Relaxed structures: Mg3P2

Films of Mg3P2 with (111) faces were cut to different thicknesses. Each has the bulk's composition, and bare surfaces. The in-plane lattice was held at the bulk's, and all atoms relaxed.

The (111) surface of Mg3P2 (Pn-3m), 3.5 Å film, relaxed in r2SCAN (VASP):
10
Lattice="8.4595 0 0 -4.2297 7.3261 0 0 0 14.7268" pbc="T T F"
Mg 2.342 1.352 6.845
Mg 6.117 1.352 6.845
Mg 4.23 4.621 6.845
P 0 0 7.363
P 4.23 0 7.363
P -2.115 3.663 7.363
P 2.115 3.663 7.363
Mg 0 2.705 7.882
Mg -1.887 5.974 7.882
Mg 1.887 5.974 7.882

The (111) surface of Mg3P2 (Pn-3m), 3.5 Å film, relaxed in PBEsol (Quantum ESPRESSO):
10
Lattice="8.4592 0 0 -4.2296 7.3258 0 0 0 14.7268" pbc="T T F"
Mg 2.337 1.349 6.822
Mg 6.123 1.349 6.822
Mg 4.23 4.628 6.822
P 0 0 7.363
P 4.23 0 7.363
P -2.115 3.663 7.363
P 2.115 3.663 7.363
Mg 0 2.698 7.905
Mg -1.893 5.977 7.905
Mg 1.893 5.977 7.905

The (111) surface of Mg3P2 (Pn-3m), 6.9 Å film, relaxed in r2SCAN (VASP):
20
Lattice="8.4595 0 0 -4.2297 7.3261 0 0 0 18.1803" pbc="T T F"
Mg 2.377 1.372 6.782
Mg 6.082 1.372 6.782
Mg 4.23 4.581 6.782
P 0 0 6.976
P -2.023 3.716 7.388
P 2.023 3.716 7.388
P 0 7.22 7.388
Mg 0 2.386 8.222
Mg -2.164 6.133 8.222
Mg 2.164 6.133 8.222
Mg 4.23 0.056 9.959
Mg 2.164 3.635 9.959
Mg 6.296 3.635 9.959
P 0 2.549 10.793
P -2.023 6.052 10.793
P 2.023 6.052 10.793
P 4.23 2.442 11.204
Mg 1.852 1.07 11.399
Mg 6.607 1.07 11.399
Mg 4.23 5.187 11.399

The (111) surface of Mg3P2 (Pn-3m), 6.9 Å film, relaxed in PBEsol (Quantum ESPRESSO):
20
Lattice="8.4592 0 0 -4.2296 7.3258 0 0 0 18.1803" pbc="T T F"
Mg 2.411 1.392 6.812
Mg 6.048 1.392 6.812
Mg 4.23 4.542 6.812
P 0 0 6.984
P -1.969 3.747 7.354
P 1.969 3.747 7.354
P 0 7.157 7.354
Mg 0 2.336 8.266
Mg -2.207 6.158 8.266
Mg 2.207 6.158 8.266
Mg 4.23 0.106 9.914
Mg 2.207 3.61 9.914
Mg 6.252 3.61 9.914
P 0 2.611 10.826
P -1.969 6.021 10.826
P 1.969 6.021 10.826
P 4.23 2.442 11.196
Mg 1.819 1.05 11.369
Mg 6.64 1.05 11.369
Mg 4.23 5.226 11.369

The (111) surface of Mg3P2 (Pn-3m), 10.4 Å film, relaxed in r2SCAN (VASP):
30
Lattice="8.4595 0 0 -4.2297 7.3261 0 0 0 21.6339" pbc="T T F"
Mg 2.428 1.402 6.849
Mg 6.032 1.402 6.849
Mg 4.23 4.523 6.849
P 0 0 7.02
P -1.965 3.749 7.359
P 1.965 3.749 7.359
P 0 7.154 7.359
Mg 0 2.35 8.229
Mg -2.194 6.151 8.229
Mg 2.194 6.151 8.229
Mg -2.103 3.67 9.936
Mg 2.103 3.67 9.936
Mg 0 7.313 9.936
P 0 2.442 10.817
P 4.23 2.442 10.817
P -2.115 6.105 10.817
P 2.115 6.105 10.817
Mg 2.103 1.214 11.698
Mg 6.356 1.214 11.698
Mg 4.23 4.898 11.698
Mg 0 2.534 13.405
Mg -2.035 6.059 13.405
Mg 2.035 6.059 13.405
P 1.965 1.135 14.275
P 6.494 1.135 14.275
P 4.23 5.057 14.275
P 0 4.884 14.614
Mg 4.23 0.361 14.785
Mg 2.428 3.482 14.785
Mg 6.032 3.482 14.785

The (111) surface of Mg3P2 (Pn-3m), 10.4 Å film, relaxed in PBEsol (Quantum ESPRESSO):
30
Lattice="8.4592 0 0 -4.2296 7.3258 0 0 0 21.6339" pbc="T T F"
Mg 2.477 1.43 6.892
Mg 5.982 1.43 6.892
Mg 4.23 4.466 6.892
P 0 0 6.986
P -1.911 3.78 7.339
P 1.911 3.78 7.339
P 0 7.091 7.339
Mg 0 2.29 8.25
Mg -2.247 6.181 8.25
Mg 2.247 6.181 8.25
Mg -2.099 3.672 9.921
Mg 2.099 3.672 9.921
Mg 0 7.308 9.921
P 0 2.442 10.817
P 4.23 2.442 10.817
P -2.115 6.105 10.817
P 2.115 6.105 10.817
Mg 2.099 1.212 11.713
Mg 6.36 1.212 11.713
Mg 4.23 4.902 11.713
Mg 0 2.594 13.384
Mg -1.983 6.029 13.384
Mg 1.983 6.029 13.384
P 1.911 1.103 14.295
P 6.548 1.103 14.295
P 4.23 5.119 14.295
P 0 4.884 14.648
Mg 4.23 0.418 14.742
Mg 2.477 3.454 14.742
Mg 5.982 3.454 14.742

The (111) surface of Mg3P2 (Pn-3m), 13.8 Å film, relaxed in r2SCAN (VASP):
40
Lattice="8.4595 0 0 -4.2297 7.3261 0 0 0 25.0875" pbc="T T F"
Mg 2.441 1.409 6.851
Mg 6.019 1.409 6.851
Mg 4.23 4.508 6.851
P 0 0 6.981
P -1.959 3.753 7.368
P 1.959 3.753 7.368
P 0 7.146 7.368
Mg 0 2.324 8.221
Mg -2.217 6.164 8.221
Mg 2.217 6.164 8.221
Mg -2.068 3.69 9.948
Mg 2.068 3.69 9.948
Mg 0 7.272 9.948
P 0 2.4 10.806
P 4.23 2.442 10.788
P -2.151 6.126 10.806
P 2.151 6.126 10.806
Mg 2.135 1.233 11.695
Mg 6.324 1.233 11.695
Mg 4.23 4.86 11.695
Mg 0 2.466 13.393
Mg -2.094 6.093 13.393
Mg 2.094 6.093 13.393
P 2.078 1.2 14.281
P 6.381 1.2 14.281
P 0 4.884 14.3
P 4.23 4.926 14.281
Mg 4.23 0.054 15.139
Mg 2.161 3.636 15.139
Mg 6.298 3.636 15.139
Mg 2.013 1.162 16.867
Mg 6.447 1.162 16.867
Mg 4.23 5.002 16.867
P 4.23 0.18 17.719
P 2.27 3.573 17.719
P 6.189 3.573 17.719
P 0 0 18.106
Mg 0 2.818 18.236
Mg -1.789 5.917 18.236
Mg 1.789 5.917 18.236

The (111) surface of Mg3P2 (Pn-3m), 13.8 Å film, relaxed in PBEsol (Quantum ESPRESSO):
40
Lattice="8.4592 0 0 -4.2296 7.3258 0 0 0 25.0875" pbc="T T F"
Mg 2.5 1.443 6.915
Mg 5.96 1.443 6.915
Mg 4.23 4.44 6.915
P 0 0 6.951
P -1.894 3.79 7.348
P 1.894 3.79 7.348
P 0 7.071 7.348
Mg 0 2.253 8.247
Mg -2.278 6.199 8.247
Mg 2.278 6.199 8.247
Mg -2.04 3.706 9.932
Mg 2.04 3.706 9.932
Mg 0 7.239 9.932
P 4.23 2.442 10.719
P 0 2.395 10.818
P -2.155 6.128 10.818
P 2.155 6.128 10.818
Mg 2.152 1.242 11.69
Mg 6.307 1.242 11.69
Mg 4.23 4.841 11.69
Mg 0 2.485 13.397
Mg -2.078 6.084 13.397
Mg 2.078 6.084 13.397
P 2.074 1.198 14.269
P 6.385 1.198 14.269
P 4.23 4.931 14.269
P 0 4.884 14.368
Mg 4.23 0.087 15.156
Mg 2.19 3.62 15.156
Mg 6.269 3.62 15.156
Mg 1.951 1.127 16.84
Mg 6.508 1.127 16.84
Mg 4.23 5.073 16.84
P 4.23 0.255 17.74
P 2.335 3.536 17.74
P 6.124 3.536 17.74
P 0 0 18.137
Mg 0 2.886 18.173
Mg -1.73 5.883 18.173
Mg 1.73 5.883 18.173
